Relaxed structures: Al2SbBi

Superlattices of Al2SbBi and Al2AsBi were built with (001) interfaces. Each has n planes of Sb and then n of As, and n was varied. Each stands free: its atoms and lattice relaxed, so the two kinds of layer share one in-plane lattice. The two pure crystals are given unstrained, in the same structure.

Al2SbBi (P-4m2), relaxed in PBEsol (VASP):
{"group": "P-4m2", "cell": {"a": 4.424, "c": 6.253}, "sites": [["Al", "2g", 0, 0.5, 0.2563], ["Bi", "1b", 0.5, 0.5, 0], ["Sb", "1d", 0, 0, 0.5]]}

Al4SbAsBi2 (P-4m2), 2 + 2 superlattice, relaxed in PBEsol (VASP):
{"group": "P-4m2", "cell": {"a": 4.339, "c": 24.482}, "sites": [["Al", "2g", 0, 0.5, 0.1934], ["Al", "2g", 0, 0.5, 0.4338], ["Al", "2g", 0, 0.5, 0.6738], ["Al", "2g", 0, 0.5, 0.9334], ["As", "2f", 0.5, 0.5, 0.3799], ["Bi", "1a", 0, 0, 0], ["Bi", "1d", 0, 0, 0.5], ["Bi", "2e", 0, 0, 0.2599], ["Sb", "2f", 0.5, 0.5, 0.13]]}

Al4SbAsBi2 (P-4m2), 3 + 3 superlattice, relaxed in PBEsol (VASP):
{"group": "P-4m2", "cell": {"a": 4.348, "c": 36.586}, "sites": [["Al", "2g", 0, 0.5, 0.0423], ["Al", "2g", 0, 0.5, 0.2157], ["Al", "2g", 0, 0.5, 0.3759], ["Al", "2g", 0, 0.5, 0.5359], ["Al", "2g", 0, 0.5, 0.6958], ["Al", "2g", 0, 0.5, 0.8689], ["As", "1c", 0.5, 0.5, 0.5], ["As", "2f", 0.5, 0.5, 0.34], ["Bi", "2e", 0, 0, 0.0867], ["Bi", "2e", 0, 0, 0.26], ["Bi", "2e", 0, 0, 0.42], ["Sb", "1b", 0.5, 0.5, 0], ["Sb", "2f", 0.5, 0.5, 0.1734]]}

Al2AsBi (P-4m2), relaxed in PBEsol (VASP):
{"group": "P-4m2", "cell": {"a": 4.243, "c": 6.022}, "sites": [["Al", "2g", 0, 0.5, 0.2753], ["As", "1d", 0, 0, 0.5], ["Bi", "1b", 0.5, 0.5, 0]]}
